Relaxed structures: SnSiGe2

One point defect at a time was put into SnSiGe2: Si vacancy; Ge interstitial. The perfect cell has 28 atoms. Its lattice was held, and the atoms relaxed.

A neutral Si vacancy in SnSiGe2 (R3m), 28-atom cell, relaxed in PBEsol (GPAW):
{"group": "R3", "cell": {"a": 10.903, "c": 20.263}, "sites": [["Ge", "3a", 0, 0, 0.3633], ["Ge", "3a", 0, 0, 0.9776], ["Ge", "9b", 0.0461, 0.2354, 0.0305], ["Ge", "9b", 0.0628, 0.2503, 0.5427], ["Ge", "9b", 0.1417, 0.7258, 0.8779], ["Ge", "9b", 0.1437, 0.7116, 0.3664], ["Si", "9b", 0.0456, 0.2375, 0.6617], ["Si", "9b", 0.142, 0.7156, 0.9972], ["Sn", "3a", 0, 0, 0.4945], ["Sn", "9b", 0.0576, 0.2434, 0.1624], ["Sn", "9b", 0.1811, 0.7013, 0.4994]]}

A neutral Ge interstitial in SnSiGe2 (R3m), 28-atom cell, relaxed in PBEsol (GPAW):
29
Lattice="6.1815 1.1896 6.7545 4.121 -4.7585 -6.7545 2.0605 5.9482 -6.7545" pbc="T T T"
Ge 6.144 -1.236 -9.173
Ge 4.02 2.309 -9.198
Ge 8.254 2.326 -9.152
Si 6.275 -1.166 -6.784
Si 4.115 2.207 -6.808
Si 8.257 2.43 -6.764
Ge 6.234 1.195 -6.075
Ge 10.253 1.194 -6.067
Ge 4.084 4.541 -6.124
Ge 5.358 -3.267 -5.559
Ge 3.99 -0.93 -5.599
Sn 2.022 1.16 -3.461
Sn 4.053 4.724 -3.471
Sn 8.206 -2.377 -3.413
Sn 10.272 1.132 -3.436
Sn 6.137 1.172 -3.436
Sn 8.186 4.76 -3.446
Sn 4.064 -2.397 -3.256
Ge 6.125 3.567 -2.469
Ge 4.078 0.041 -2.357
Ge 8.191 0.001 -2.423
Si 6.115 3.645 -0.087
Si 8.24 6.942 -0.052
Si 4.017 -0.032 0.036
Si 8.057 0.106 -0.048
Ge 8.105 2.464 0.635
Ge 6.103 -1.166 0.678
Ge 4.165 2.357 0.699
Ge 6.145 1.177 4.325
